Relaxed structures: GaAlNAs

Films of GaAlNAs with (11-20) faces were cut to different thicknesses. Each has the bulk's composition, and bare surfaces. Indices refer to the conventional cell of the ordered crystal (P3m1). The in-plane lattice was held at the bulk's, and all atoms relaxed.

The (11-20) surface of GaAlNAs (P3m1), 3.5 Å film, relaxed in PBEsol (VASP):
8
Lattice="5.983 0 0 0 6.0983 0 0 0 14.7601" pbc="T T F"
As 0.838 0.761 5.909
Al 2.988 0.763 7.046
N 3.858 2.288 7.377
Ga 5.718 2.287 7.378
N 3.858 5.337 7.383
Ga 5.718 5.336 7.382
Al 2.988 3.812 7.714
As 0.838 3.81 8.851

The (11-20) surface of GaAlNAs (P3m1), 5.3 Å film, relaxed in PBEsol (VASP):
12
Lattice="5.983 0 0 0 6.0983 0 0 0 16.5202" pbc="T T F"
As 0.752 1.242 5.99
Ga 5.669 5.301 6.61
N 3.81 5.164 6.799
Al 3.011 0.708 6.898
Ga 5.767 1.804 8.26
N 3.715 1.962 8.26
As 0.85 3.979 8.26
Al 3.389 4.012 8.26
Al 3.011 0.708 9.622
N 3.81 5.164 9.722
Ga 5.669 5.301 9.91
As 0.752 1.242 10.53

The (11-20) surface of GaAlNAs (P3m1), 7.0 Å film, relaxed in PBEsol (VASP):
16
Lattice="5.983 0 0 0 6.0983 0 0 0 18.2803" pbc="T T F"
As 0.772 1.163 5.796
Ga 5.664 5.383 6.754
Al 2.885 0.731 7.063
N 3.819 5.251 7.067
Ga 5.727 1.888 7.947
N 3.73 2.003 8.216
As 0.821 3.988 8.333
Al 3.385 3.986 8.352
As 0.821 0.939 9.948
Al 3.385 0.937 9.928
N 3.73 5.052 10.064
Ga 5.727 4.937 10.333
N 3.819 2.201 11.213
Al 2.885 3.78 11.218
Ga 5.664 2.334 11.526
As 0.772 4.212 12.484
